Trigonal RuCl2F6 from first principles

RuCl2F6 was derived from OsCl2F6 (R-3) by replacing Os by Ru.

The geometry is from r2SCAN+D3(BJ) (VASP, 520 eV cutoff) under symmetry constraints. Values from rev-vdW-DF2 (VASP) follow a separate relaxation.

Computing times, on virtual CPUs of a shared Intel Xeon server
Method | k-points | One run
r2SCAN+D3(BJ) (VASP) | 6×6×6 | not given
r2SCAN+D3(BJ) (GPAW) | 6×6×6 | 3.8 min on 8 CPUs
rev-vdW-DF2 (VASP) | 6×6×6 | not given
OFR2 (VASP) | 6×6×6 | not given
r2SCAN (VASP) | 6×6×6 | not given
HSE12 (VASP) | 4×4×4 | not given
PBEsol+DMFT (w2dynamics) | 6×6×6 | not given
One run is the wall time to compute the 9-atom cell from scratch, at fixed geometry with those k-points, plus any analysis of its bands, orbitals and charges, which differs between methods. DMFT's k-points and times are for primitive cells, which can have fewer atoms, and one run covers its bands and all the iterations of its loop.

A machine-learned potential finds that this structure, once disturbed, distorts and gains at least 9 meV per atom. r2SCAN+D3(BJ) tends to overstate a metal's moments. r2SCAN+D3(BJ) often misses the gap of magnetic compounds like this one. The density of states is a broadened average over interpolated bands, and can be 20% or more from the value at the Fermi level itself. The spins were started parallel, and another order may lie lower. A review of the runs doubts the density of states, as the average over energy may be far from the value at the Fermi level itself, and can even change the other way.

The crystal is trigonal (R-3). Its primitive cell in POSCAR format:
RuCl2F6
1.0
3.6964 2.1341 3.0415
-3.6964 2.1341 3.0415
0 -4.2682 3.0415
F Cl Ru
6 2 1
Direct
0.157 0.3014 0.8983
0.843 0.6986 0.1017
0.8983 0.157 0.3014
0.1017 0.843 0.6986
0.3014 0.8983 0.157
0.6986 0.1017 0.843
0.3954 0.3954 0.3954
0.6046 0.6046 0.6046
0 0 0

Formation energy (eV/atom): r2SCAN+D3(BJ) gives −1.425, rev-vdW-DF2 gives −1.346
Spin moment per atom (μB): r2SCAN+D3(BJ) gives 0.22, rev-vdW-DF2 gives 0.22
Volume per atom (Å³): r2SCAN+D3(BJ) gives 15.99, rev-vdW-DF2 gives 16.58
Density of states at E_F (states/eV per atom): r2SCAN+D3(BJ) gives 0.63, rev-vdW-DF2 gives 0.76

It has no band gap in r2SCAN+D3(BJ), and the states at the Fermi level are mainly Cl p, F p and Ru d. In GPAW, r2SCAN+D3(BJ) gives a volume per atom of 16.64 Å³ and a density of states at E_F of 0.70 states/eV per atom. Local-orbital LDA in the program SIESTA disagrees on the volume per atom, giving 14.04 Å³. The hybrid HSE06+D3(BJ) in the program VASP has no result, as it failed a test of convergence. Dynamical mean-field theory (PBEsol+DMFT in w2dynamics; U = 4.8 eV and J = 0.62 eV on Ru d; a static U of 4 eV on Cl p and 12 eV on F p) describes the paramagnet at 600 K. Such results depend on U and J, and some true Mott insulators stay metals. The paramagnet is a metal whose carriers scatter off the localised d electrons of Ru, so no mass enhancement is given. It has unscreened d moments of up to 2.6 μB.